Monoclinic MgNiV4O8 from first principles

The starting structure is that of MgFeCr4O8 (F-43m), with Cr replaced by V, and Fe replaced by Ni.

VASP relaxed the atoms and the lattice in PBE+U, with PBE PAW potentials (O, Mg, V_pv, Ni_pv), a 520 eV cutoff, Gaussian smearing of 0.05 eV, U = 3.25 eV on V d, U = 6.2 eV on Ni d and 5×5×5 k-points along the computed cell's own vectors. r2SCAN was run once at that geometry, with no U, from the same starting spins. The spins are collinear and spin–orbit coupling is left out, so no moment has an orbital part. An atom's moment is the part within a sphere round it, so the atoms' moments needn't add up to the cell's. In a test, such moments on V to Ni lay typically 0.2 to 0.4 μB from measured ordered moments. In a test, a search of spin orders like the one below ended with antiparallel spins for three in four known antiferromagnets, and with parallel ones for seven in eight ferromagnets.

Computing times, on virtual CPUs of a shared Intel Xeon server
Method | k-points | Work | Runs | Total CPU time
PBE+U (VASP) | 5×5×5 | 1 cell of 28 atoms, relaxed | 20 | 51 h
r2SCAN (VASP) | 5×5×5 | 1 cell of 28 atoms, fixed geometry | 1 | 13 h
A total includes any relaxation, mostly from another method's geometry, and further runs for band edges, spin states, other properties or references, whose cells and meshes can differ.

The PBE+U formation energy is against the pure elements, each relaxed by the same method but with no U on V or Ni. It includes the fitted corrections of Wang et al. (2021) that the Materials Project uses: −0.687 eV for each O, −1.700 eV for each V and −2.541 eV for each Ni. In a test on known compounds, such values lay typically 0.05 eV per atom from measured enthalpies, and over 0.18 in one case of ten. It doesn't show whether the crystal is stable against other compounds.

The crystal is monoclinic (Cc). Its 28-atom cell in fractional coordinates:
a, b, c = 6.047, 6.02, 10.557 Å; α, β, γ = 90.17°, 73.36°, 59.85°
O 0.1429 0.6613 0.0656
O 0.1263 0.2059 0.0675
O 0.5948 0.1954 0.0663
O 0.1306 0.4346 0.2977
O 0.6071 0.4605 0.3075
O 0.6174 0.9188 0.3085
O 0.1522 0.929 0.3057
O 0.6147 0.6919 0.081
O 0.128 0.1613 0.5656
O 0.1413 0.6954 0.5663
O 0.598 0.7059 0.5675
O 0.1349 0.9346 0.7977
O 0.6227 0.9605 0.8075
O 0.611 0.429 0.8057
O 0.153 0.4188 0.8085
O 0.6103 0.1919 0.581
Mg 0.9984 0.9993 0.9999
Mg 0.0001 0.4993 0.4999
V 0.3714 0.0643 0.1874
V 0.3725 0.5621 0.1885
V 0.875 0.5616 0.1876
V 0.3756 0.8115 0.4389
V 0.3748 0.5643 0.6874
V 0.3736 0.0616 0.6876
V 0.8747 0.0621 0.6885
V 0.3718 0.3115 0.9389
Ni 0.7483 0.1248 0.3769
Ni 0.7479 0.6248 0.8769

Spin moments in μB, in the same order of atoms:
PBE+U: 0.00 −0.01 0.00 −0.01 −0.04 −0.04 −0.03 0.00 0.00 0.00 0.01 0.01 0.04 0.03 0.04 0.00 0.00 0.00 1.88 1.88 1.88 1.86 −1.88 −1.88 −1.88 −1.86 −1.79 1.79
r2SCAN: 0.01 0.00 0.00 −0.01 −0.07 −0.07 −0.05 0.00 −0.01 0.00 0.00 0.01 0.07 0.05 0.07 0.00 0.00 0.00 1.79 1.80 1.80 1.77 −1.79 −1.80 −1.80 −1.77 −1.57 1.57

Net spin moment of the 28-atom cell: PBE+U gives 0.00 μB, r2SCAN gives 0.00 μB
Formation energy: PBE+U gives −2.438 eV/atom
Volume: PBE+U gives 11.19 Å³ per atom

In PBE+U the state given has antiparallel spins that cancel, and a gap at the computed k-points. Its spins started with sizes of 3 μB on V. The cell was doubled to hold this order. The crystal was first relaxed from a start with parallel spins, and two other patterns of signs were then tried at that geometry. The lower lay 426 meV per atom of V below the first state, so it was relaxed in its turn and was taken further. The first had parallel spins, with a net moment of 15.05 μB for this cell. An order that wasn't tried may lie lower. While the symmetry was kept, the lowest of these states had partly filled d levels and no gap. So it was relaxed again with no symmetry, which lets the d orbitals fill otherwise. That lowered it by 42 meV per atom, and gave the structure and values here. The orders weren't compared again. Any distortions of under 0.02 Å were then averaged out. The crystal started in the space group F-43m and ended in Cc. That change may belong to this one state at 0 K, and need not be seen in a sample.